Relaxed structures: VMo2S4

In VMo2S4, a fraction x of the Mo atoms was replaced by W. Every composition used one cell of 7 atoms with 2 of these sites, and the atoms and the lattice relaxed.

VMo2S4 (C2/m), spin-polarized, not the ground state, relaxed in HSE06:
{"group": "C2/m", "cell": {"a": 13.15, "b": 3.23, "c": 5.901, "beta": 112.69}, "sites": [["Mo", "4i", 0.243, 0.5, 0.6842], ["S", "4i", 0.1114, 0, 0.4515], ["S", "4i", 0.1426, 0.5, 0.9834], ["V", "2a", 0, 0, 0]]}

VMoWS4 (Cm), spin-polarized, not the ground state, relaxed in PBEsol:
{"group": "Cm", "cell": {"a": 12.568, "b": 3.145, "c": 5.942, "beta": 114.2}, "sites": [["Mo", "2a", 0.2592, 0, 0.3152], ["S", "2a", 0.1011, 0, 0.4369], ["S", "2a", 0.1362, 0.5, 0.9695], ["S", "2a", 0.3631, 0, 0.0283], ["S", "2a", 0.3988, 0.5, 0.5647], ["V", "2a", 0.0007, 0, 0.9991], ["W", "2a", 0.2409, 0.5, 0.6862]]}

VMoWS4 (Cm), spin-polarized, not the ground state, relaxed in HSE06:
{"group": "Cm", "cell": {"a": 13.181, "b": 3.23, "c": 5.897, "beta": 112.59}, "sites": [["Mo", "2a", 0.2573, 0, 0.3165], ["S", "2a", 0.111, 0, 0.4535], ["S", "2a", 0.1425, 0.5, 0.9824], ["S", "2a", 0.3564, 0, 0.0152], ["S", "2a", 0.3891, 0.5, 0.5497], ["V", "2a", 0.0006, 0, 0.9984], ["W", "2a", 0.243, 0.5, 0.6843]]}

VW2S4 (C2/m), spin-polarized, relaxed in PBEsol:
{"group": "C2/m", "cell": {"a": 12.609, "b": 3.106, "c": 5.917, "beta": 114.05}, "sites": [["S", "4i", 0.0994, 0, 0.4345], ["S", "4i", 0.1365, 0.5, 0.9701], ["V", "2a", 0, 0, 0], ["W", "4i", 0.2413, 0.5, 0.6868]]}

VW2S4 (C2/m), spin-polarized, relaxed in HSE06:
{"group": "C2/m", "cell": {"a": 13.213, "b": 3.228, "c": 5.891, "beta": 112.47}, "sites": [["S", "4i", 0.1105, 0, 0.4522], ["S", "4i", 0.1435, 0.5, 0.9837], ["V", "2a", 0, 0, 0], ["W", "4i", 0.2428, 0.5, 0.6838]]}
